Relaxed structures: InGaAl2N4

In InGaAl2N4, a fraction x of the Ga atoms was replaced by Sc. Every composition used one cell of 16 atoms with 2 of these sites, and the atoms and the lattice relaxed.

In2ScGaAl4N8 (Cm), relaxed in LDA (CP2K):
{"group": "Cm", "cell": {"a": 10.611, "b": 6.47, "c": 7.7, "beta": 133.53}, "sites": [["Al", "2a", 0.4923, 0, 0.4949], ["Al", "2a", 0.4989, 0.5, 0.4977], ["Al", "4b", 0.2504, 0.2472, 0.0041], ["Ga", "2a", 0.0825, 0, 0.1652], ["In", "4b", 0.3303, 0.2512, 0.6681], ["N", "2a", 0.3094, 0, 0.4798], ["N", "2a", 0.3211, 0.5, 0.4889], ["N", "2a", 0.3864, 0, 0.1679], ["N", "2a", 0.3917, 0.5, 0.1649], ["N", "4b", 0.0793, 0.2407, 0.0151], ["N", "4b", 0.1274, 0.2514, 0.6672], ["Sc", "2a", 0.0822, 0.5, 0.165]]}

InScAl2N4 (Pm), relaxed in LDA (CP2K):
{"group": "Pm", "cell": {"a": 5.367, "b": 3.271, "c": 5.604, "beta": 90.06}, "sites": [["Al", "1a", 0.9953, 0, 0.0035], ["Al", "1b", 0.9945, 0.5, 0.4983], ["In", "1a", 0.4909, 0, 0.6664], ["N", "1a", 0.0897, 0, 0.6667], ["N", "1a", 0.6482, 0, 0.0086], ["N", "1b", 0.1031, 0.5, 0.1671], ["N", "1b", 0.6493, 0.5, 0.4921], ["Sc", "1b", 0.5019, 0.5, 0.1639]]}
